Relaxed structures: Ta3VO10

The amount of N in Ta3VO10 was varied, by putting it in place of one O atom (site 2 of 10) in cells of 28 and 14 atoms. In each cell the atoms and the lattice relaxed.

N substituting for O (site 2 of 10) in Ta3VO10 (Pm), 5% N, spin-polarized, relaxed in r2SCAN (VASP):
28
Lattice="-3.885 3.8075 0.0119 -3.885 -3.8075 0.0119 3.8452 0 12.7397" pbc="T T T"
Ta 0.077 0 1.843
O -5.821 0 1.94
Ta -3.81 0 1.86
O -1.933 0 1.905
O -3.902 -1.906 2.416
O -3.902 1.906 2.416
O -3.91 0 4.066
O -0.036 0 4.09
Ta -4.008 -1.897 4.606
O -1.997 -1.908 4.604
Ta -4.008 1.897 4.606
O -1.997 1.908 4.604
O -3.912 -1.8 6.519
O -3.912 1.8 6.519
V 0.281 -1.941 8.234
V 0.281 1.941 8.234
O -1.989 -1.895 8.317
O -1.989 1.895 8.317
N 0.059 0 8.548
O -3.921 0 8.672
O -0.053 -1.908 10.294
O -0.053 1.908 10.294
O -2.028 0 10.745
Ta -4.067 0 10.795
Ta -0.174 0 10.791
O 1.842 0 10.784
O -3.92 0 12.718
O -0.072 0 12.716

N substituting for O (site 2 of 10) in Ta3VO10 (Pm), 5% N, spin-polarized, relaxed in PBE (VASP):
28
Lattice="-3.9198 3.8331 0.0118 -3.9198 -3.8331 0.0118 3.8803 0 12.8286" pbc="T T T"
Ta 0.094 0 1.849
O -5.871 0 1.937
Ta -3.827 0 1.871
O -1.948 0 1.907
O -3.936 -1.919 2.431
O -3.936 1.919 2.431
O -3.948 0 4.098
O -0.034 0 4.117
Ta -4.059 -1.912 4.633
O -2.015 -1.918 4.645
Ta -4.059 1.912 4.633
O -2.015 1.918 4.645
O -3.949 -1.835 6.562
O -3.949 1.835 6.562
V 0.282 -1.938 8.287
V 0.282 1.938 8.287
O -2.017 -1.921 8.364
O -2.017 1.921 8.364
N 0.057 0 8.621
O -3.948 0 8.738
O -0.053 -1.92 10.376
O -0.053 1.92 10.376
O -2.04 0 10.839
Ta -4.103 0 10.863
Ta -0.173 0 10.867
O 1.864 0 10.871
O -3.955 0 12.804
O -0.065 0 12.807

N substituting for O (site 2 of 10) in Ta3VO10 (Pm), 10% N, spin-polarized, relaxed in r2SCAN (VASP):
14
Lattice="0 -3.8236 0 -3.8692 0 -0.0004 -0.0012 0 -12.8136" pbc="T T T"
O -1.964 0 -10.887
Ta -0.067 0 -10.942
O -0.014 -1.912 -10.401
O -0.006 0 -8.727
Ta -3.826 -1.912 -8.202
O -1.927 -1.912 -8.214
O -3.869 -1.912 -6.293
V -3.597 -1.912 -4.551
O -1.97 -1.912 -4.447
N -3.849 0 -4.182
O -0.019 -1.912 -2.421
O -1.983 0 -2.055
Ta -0.11 0 -1.945
O -0.022 0 -0.024

N substituting for O (site 2 of 10) in Ta3VO10 (Pm), 10% N, spin-polarized, relaxed in PBE (VASP):
14
Lattice="0 -3.8449 0 -3.9065 0 -0.0028 -0.0094 0 -12.9076" pbc="T T T"
O -1.997 0 -10.984
Ta -0.11 0 -11.03
O -0.022 -1.922 -10.478
O -0.007 0 -8.793
Ta -3.829 -1.922 -8.27
O -1.941 -1.922 -8.262
O -3.907 -1.922 -6.345
V -3.635 -1.922 -4.595
O -2.001 -1.922 -4.495
N -3.886 0 -4.202
O -0.022 -1.922 -2.427
O -2.002 0 -2.047
Ta -0.117 0 -1.963
O -0.024 0 -0.025
